Relaxed structures: Sc

In pure Sc, a fraction x of the Sc atoms was replaced by Mg. Every composition used one cell of 8 atoms, and the atoms and the lattice relaxed.

Sc (P63/mmc), relaxed in LDA (VASP):
{"group": "P6_3/mmc", "cell": {"a": 3.231, "c": 4.987}, "sites": [["Sc", "2d", "1/3", "2/3", 0.75]]}

MgSc7 (P-6m2), relaxed in r2SCAN+rVV10 (VASP):
{"group": "P-6m2", "cell": {"a": 6.569, "c": 5.249}, "sites": [["Mg", "1b", 0, 0, 0.5], ["Sc", "1e", "2/3", "1/3", 0], ["Sc", "3j", 0.1677, 0.3353, 0], ["Sc", "3k", 0.5026, 0.0053, 0.5]]}

MgSc (P4/mmm), relaxed in LDA (VASP):
{"group": "P4/mmm", "cell": {"a": 3.51, "c": 3.524}, "sites": [["Mg", "1b", 0, 0, 0.5], ["Sc", "1c", 0.5, 0.5, 0]]}

MgSc (started in P4/mmm), relaxed in r2SCAN+rVV10 (VASP):
{"group": "Cmmm", "cell": {"a": 5.066, "b": 5.072, "c": 3.599}, "sites": [["Mg", "2c", 0, 0.5, 0.5], ["Sc", "2a", 0, 0, 0]]}

Mg3Sc (P63/mmc), relaxed in LDA (VASP):
{"group": "P6_3/mmc", "cell": {"a": 6.316, "c": 4.989}, "sites": [["Mg", "6h", 0.1674, 0.3348, 0.25], ["Sc", "2d", "1/3", "2/3", 0.75]]}

Mg3Sc (P63/mmc), relaxed in r2SCAN+rVV10 (VASP):
{"group": "P6_3/mmc", "cell": {"a": 6.412, "c": 5.081}, "sites": [["Mg", "6h", 0.1664, 0.3328, 0.75], ["Sc", "2c", "1/3", "2/3", 0.25]]}

Mg (P63/mmc), relaxed in LDA (VASP):
{"group": "P6_3/mmc", "cell": {"a": 3.138, "c": 5.09}, "sites": [["Mg", "2c", "1/3", "2/3", 0.25]]}
